Trigonal Ga2AlAs3 from first principles

This crystal was built from Ga2AlN3 (R3; itself made from GaN by substitution) by replacing N by As.

Method
We optimised the atoms and lattice with plane-wave PBE in VASP, keeping the symmetry. We then ran the hybrid HSE06@PBE (GPAW) and MS2 (GPAW) on the result. For comparison we relaxed it with the machine-learned potential PET-OMat-S.

Computing times, on virtual CPUs of a shared server
Method | k-points | One run
PBE (VASP) | 5×5×5 | not given
MS2 (GPAW) | 5×5×5 | 3.5 min on 8 CPUs
HSE06@PBE (GPAW) | 3×3×3 | 2.1 min on 4 CPUs
PET-OMat-S | n/a | under 1 s on 1 CPU
One run is the wall time to compute the 12-atom cell from scratch, at fixed geometry with those k-points, plus any analysis of its bands, orbitals and charges, which differs between methods.

Structure
The crystal is trigonal (R3). Its primitive cell in POSCAR format:
Ga2AlAs3
1.0
0 4.0503 -6.6705
3.5077 -2.0251 -6.6705
-3.5077 -2.0251 -6.6705
As Al Ga
6 2 4
Direct
0.375 0.0408 0.7088
0.8757 0.8757 0.8757
0.0408 0.7088 0.375
0.5422 0.5422 0.5422
0.7088 0.375 0.0408
0.2083 0.2083 0.2083
0.6668 0.6668 0.6668
0.0003 0.0003 0.0003
0.5001 0.1664 0.8326
0.1664 0.8326 0.5001
0.3332 0.3332 0.3332
0.8326 0.5001 0.1664

Al has 4 As at 2.48 to 2.49 Å; Ga has 4 As at 2.49 to 2.50 Å.

Properties
Band gap (eV): PBE gives 0.50, HSE06@PBE gives 1.16, MS2 gives 0.92
Formation energy (eV/atom): PBE gives −0.384, PET-OMat-S gives −0.377
Volume per atom (Å³): PBE gives 23.69, PET-OMat-S gives 23.71
Bulk modulus (GPa): PET-OMat-S gives 62
Harmonic-mean electron mass (m_e): PBE gives 0.044
Harmonic-mean hole mass (m_e): PBE gives 0.11

In PBE the gap is direct; the valence edge is mainly As p; the conduction edge is mainly Ga s and As s.

Stability
At 0 K, PET-OMat-S finds no imaginary vibration at the zone centre.